Monoclinic SnGe2STe2 from first principles

The starting structure is that of GeTe (R3m), with 1/3 of the Te replaced by S and 1/3 of the Ge replaced by Sn in one ordered arrangement.

Method
Our DFT code relaxed the cell in PBE, with our DFT code's soft PAW datasets, plane waves to 420 eV, Gaussian smearing of 0.02 eV. That geometry also served for the hybrid PBE0@PBE (GPAW). A copy was also relaxed with the machine-learned potential PET-MAD-S 1.6.

Computing times, on virtual CPUs of a shared Intel Xeon (Granite Rapids) server
Method | k-points | One run
PBE (our DFT code) | 7×7×3 | 1.9 min on 1 CPU
r2SCAN+SOC (our DFT code) | 7×7×3 | 8.6 min on 1 CPU
PBE0@PBE (GPAW) | 4×4×2 | not given
PET-MAD-S 1.6 | n/a | under 1 s on 1 CPU
One run is the wall time to compute the 6-atom cell from scratch, at fixed geometry with those k-points, plus any analysis of its bands, orbitals and charges, which differs between methods.

Spin-orbit coupling is left out of the properties listed below, though the crystal holds Te. The formation energy's elemental references include the S8 molecule.

Structure
The crystal is monoclinic (Cm). Its primitive cell in extended XYZ format, in Å:
6
Lattice="3.8357 -2.1026 0.002 3.8357 2.1026 0.002 -0.4642 0 10.2881" pbc="T T T"
S 5.104 0 8.578
Ge 7.039 0 10.181
Ge 4.89 0 3.385
Sn 2.275 0 7.109
Te 2.7 0 1.539
Te 0.035 0 5.012

Sn has 3 S at 2.75 to 3.19 and 3 Te at 3.07 to 3.37 Å.

Properties
Property | Method and value
Band gap (eV) | PBE gives 0.60, PBE0@PBE gives 1.45
Formation energy (eV/atom) | PBE gives −0.188, PET-MAD-S 1.6 gives −0.154
Volume per atom (Å³) | PBE gives 27.66, PET-MAD-S 1.6 gives 27.59
Bulk modulus (GPa) | PET-MAD-S 1.6 gives 26
Harmonic-mean electron mass (m_e) | PBE gives 0.230

In PBE the gap is direct.

Stability
At 0 K, PET-MAD-S 1.6 finds no imaginary vibration in a supercell of 24 atoms.